Relaxed structures: TiCo

Shear strain was applied to TiCo between [001] and [110]. The strain is the decrease of the right angle between them, in hundredths of a radian. Only the atoms relaxed in the strained cells.

TiCo (Pm-3m), +2.25% shear strain between [001] and [110], spin-polarized, relaxed in r2SCAN (our DFT code):
{"group": "C2/m", "cell": {"a": 4.225, "b": 4.224, "c": 2.987, "beta": 91.29}, "sites": [["Co", "2d", 0, 0.5, 0.5], ["Ti", "2a", 0, 0, 0]]}

TiCo (Pm-3m), +2.25% shear strain between [001] and [110], spin-polarized, relaxed in PBEsol (our DFT code):
{"group": "C2/m", "cell": {"a": 4.161, "b": 4.161, "c": 2.942, "beta": 91.29}, "sites": [["Co", "2d", 0, 0.5, 0.5], ["Ti", "2a", 0, 0, 0]]}

TiCo (Pm-3m), +2.25% shear strain between [001] and [110], spin-polarized, relaxed in LDA (GPAW) (doubtful):
{"group": "C2/m", "cell": {"a": 4.106, "b": 4.106, "c": 2.904, "beta": 91.29}, "sites": [["Co", "2d", 0, 0.5, 0.5], ["Ti", "2a", 0, 0, 0]]}

TiCo (Pm-3m), +2.25% shear strain between [001] and [110], spin-polarized, relaxed in r2SCAN+rVV10 (our DFT code):
{"group": "C2/m", "cell": {"a": 4.212, "b": 4.211, "c": 2.978, "beta": 91.29}, "sites": [["Co", "2d", 0, 0.5, 0.5], ["Ti", "2a", 0, 0, 0]]}

TiCo (Pm-3m), +4.5% shear strain between [001] and [110], spin-polarized, relaxed in r2SCAN (our DFT code):
{"group": "C2/m", "cell": {"a": 4.225, "b": 4.224, "c": 2.988, "beta": 92.58}, "sites": [["Co", "2d", 0, 0.5, 0.5], ["Ti", "2a", 0, 0, 0]]}

TiCo (Pm-3m), +4.5% shear strain between [001] and [110], spin-polarized, relaxed in PBEsol (our DFT code):
{"group": "C2/m", "cell": {"a": 4.162, "b": 4.161, "c": 2.943, "beta": 92.58}, "sites": [["Co", "2d", 0, 0.5, 0.5], ["Ti", "2a", 0, 0, 0]]}

TiCo (Pm-3m), +4.5% shear strain between [001] and [110], spin-polarized, relaxed in LDA (GPAW) (doubtful):
{"group": "C2/m", "cell": {"a": 4.107, "b": 4.106, "c": 2.904, "beta": 92.58}, "sites": [["Co", "2d", 0, 0.5, 0.5], ["Ti", "2a", 0, 0, 0]]}

TiCo (Pm-3m), +4.5% shear strain between [001] and [110], spin-polarized, relaxed in r2SCAN+rVV10 (our DFT code):
{"group": "C2/m", "cell": {"a": 4.212, "b": 4.211, "c": 2.979, "beta": 92.58}, "sites": [["Co", "2d", 0, 0.5, 0.5], ["Ti", "2a", 0, 0, 0]]}

TiCo (Pm-3m), +6.75% shear strain between [001] and [110], spin-polarized, relaxed in r2SCAN (our DFT code):
{"group": "C2/m", "cell": {"a": 4.227, "b": 4.224, "c": 2.989, "beta": 93.87}, "sites": [["Co", "2d", 0, 0.5, 0.5], ["Ti", "2a", 0, 0, 0]]}

TiCo (Pm-3m), +6.75% shear strain between [001] and [110], spin-polarized, relaxed in PBEsol (our DFT code):
{"group": "C2/m", "cell": {"a": 4.163, "b": 4.161, "c": 2.944, "beta": 93.87}, "sites": [["Co", "2d", 0, 0.5, 0.5], ["Ti", "2a", 0, 0, 0]]}

TiCo (Pm-3m), +6.75% shear strain between [001] and [110], spin-polarized, relaxed in LDA (GPAW) (doubtful):
{"group": "C2/m", "cell": {"a": 4.109, "b": 4.106, "c": 2.905, "beta": 93.87}, "sites": [["Co", "2d", 0, 0.5, 0.5], ["Ti", "2a", 0, 0, 0]]}

TiCo (Pm-3m), +6.75% shear strain between [001] and [110], spin-polarized, relaxed in r2SCAN+rVV10 (our DFT code):
{"group": "C2/m", "cell": {"a": 4.214, "b": 4.211, "c": 2.98, "beta": 93.87}, "sites": [["Co", "2d", 0, 0.5, 0.5], ["Ti", "2a", 0, 0, 0]]}
